Relaxed structures: Pb2GeSe3

The Ge and Pb atoms of Pb2GeSe3 were arranged in different patterns on the sites that they share. All patterns used one cell of 12 atoms with 6 of these sites, and the atoms and the lattice relaxed.

Pb2GeSe3 (P-3m1), P-3m1 order with 33% unlike pairs, relaxed in PBEsol (VASP):
{"group": "P-3m1", "cell": {"a": 4.172, "c": 10.344}, "sites": [["Ge", "1a", 0, 0, 0], ["Pb", "2d", "1/3", "2/3", 0.6773], ["Se", "1b", 0, 0, 0.5], ["Se", "2d", "1/3", "2/3", 0.1438]]}

Pb2GeSe3 (P-3m1), P-3m1 order with 33% unlike pairs, relaxed in PBE (Quantum ESPRESSO):
{"group": "P-3m1", "cell": {"a": 4.253, "c": 10.511}, "sites": [["Ge", "1a", 0, 0, 0], ["Pb", "2d", "1/3", "2/3", 0.6769], ["Se", "1b", 0, 0, 0.5], ["Se", "2d", "1/3", "2/3", 0.1448]]}

Pb2GeSe3 (P3m1), P3m1 order with 33% unlike pairs, unstable to distortion according to a learned potential, relaxed in PBE (Quantum ESPRESSO) (doubtful: the cells may differ in a second way, such as a distortion that only some of them made, so their differences needn't come from the stated change):
{"group": "P3m1", "cell": {"a": 4.248, "c": 21.174}, "sites": [["Ge", "1a", 0, 0, 0.9983], ["Ge", "1c", "2/3", "1/3", 0.6748], ["Pb", "1a", 0, 0, 0.5135], ["Pb", "1b", "1/3", "2/3", 0.3368], ["Pb", "1b", "1/3", "2/3", 0.8368], ["Pb", "1c", "2/3", "1/3", 0.1602], ["Se", "1a", 0, 0, 0.2418], ["Se", "1a", 0, 0, 0.7406], ["Se", "1b", "1/3", "2/3", 0.0641], ["Se", "1b", "1/3", "2/3", 0.5957], ["Se", "1c", "2/3", "1/3", 0.4184], ["Se", "1c", "2/3", "1/3", 0.919]]}

Pb2GeSe3 (P3m1), P3m1 order with 17% unlike pairs, unstable to distortion according to a learned potential, relaxed in PBEsol (VASP) (doubtful: the cells may differ in a second way, such as a distortion that only some of them made, so their differences needn't come from the stated change):
{"group": "P3m1", "cell": {"a": 4.17, "c": 20.686}, "sites": [["Ge", "1a", 0, 0, 0.0113], ["Ge", "1c", "2/3", "1/3", 0.1563], ["Pb", "1a", 0, 0, 0.4954], ["Pb", "1b", "1/3", "2/3", 0.3181], ["Pb", "1b", "1/3", "2/3", 0.8496], ["Pb", "1c", "2/3", "1/3", 0.6724], ["Se", "1a", 0, 0, 0.2275], ["Se", "1a", 0, 0, 0.7601], ["Se", "1b", "1/3", "2/3", 0.0828], ["Se", "1b", "1/3", "2/3", 0.5828], ["Se", "1c", "2/3", "1/3", 0.4056], ["Se", "1c", "2/3", "1/3", 0.9381]]}

Pb2GeSe3 (P-3m1), P-3m1 order with 17% unlike pairs, unstable to distortion according to a learned potential, relaxed in PBEsol (VASP):
{"group": "P-3m1", "cell": {"a": 4.169, "c": 20.684}, "sites": [["Ge", "2d", "1/3", "2/3", 0.0725], ["Pb", "2c", 0, 0, 0.2343], ["Pb", "2d", "1/3", "2/3", 0.5885], ["Se", "1a", 0, 0, 0], ["Se", "1b", 0, 0, 0.5], ["Se", "2d", "1/3", "2/3", 0.3227], ["Se", "2d", "1/3", "2/3", 0.8553]]}
